Relaxed structures: WZrS4

Biaxial strain was applied to WZrS4 in the (0001) plane. Positive strain is tensile. The atoms and the rest of the lattice relaxed, so that the only stress is the imposed one.

WZrS4 (P-6m2), -1.5% biaxial strain in the (0001) plane, relaxed in PBE+D3(BJ) (VASP):
{"group": "P-6m2", "cell": {"a": 3.284, "c": 12.121}, "sites": [["S", "2g", 0, 0, 0.1261], ["S", "2h", "1/3", "2/3", 0.364], ["W", "1c", "1/3", "2/3", 0], ["Zr", "1b", 0, 0, 0.5]]}

WZrS4 (P-6m2), +1.5% biaxial strain in the (0001) plane, relaxed in PBE+D3(BJ) (VASP):
{"group": "P-6m2", "cell": {"a": 3.384, "c": 12.015}, "sites": [["S", "2g", 0, 0, 0.1247], ["S", "2h", "1/3", "2/3", 0.3655], ["W", "1c", "1/3", "2/3", 0], ["Zr", "1b", 0, 0, 0.5]]}

WZrS4 (P-6m2), +3% biaxial strain in the (0001) plane, relaxed in PBE+D3(BJ) (VASP):
{"group": "P-6m2", "cell": {"a": 3.434, "c": 11.952}, "sites": [["S", "2g", 0, 0, 0.1242], ["S", "2h", "1/3", "2/3", 0.366], ["W", "1c", "1/3", "2/3", 0], ["Zr", "1b", 0, 0, 0.5]]}

WZrS4 (P-6m2), +3% biaxial strain in the (0001) plane, other dimensions held, relaxed in PBE+D3(BJ) (VASP):
{"group": "P-6m2", "cell": {"a": 3.434, "c": 12.073}, "sites": [["S", "2g", 0, 0, 0.123], ["S", "2h", "1/3", "2/3", 0.3672], ["W", "1c", "1/3", "2/3", 0], ["Zr", "1b", 0, 0, 0.5]]}
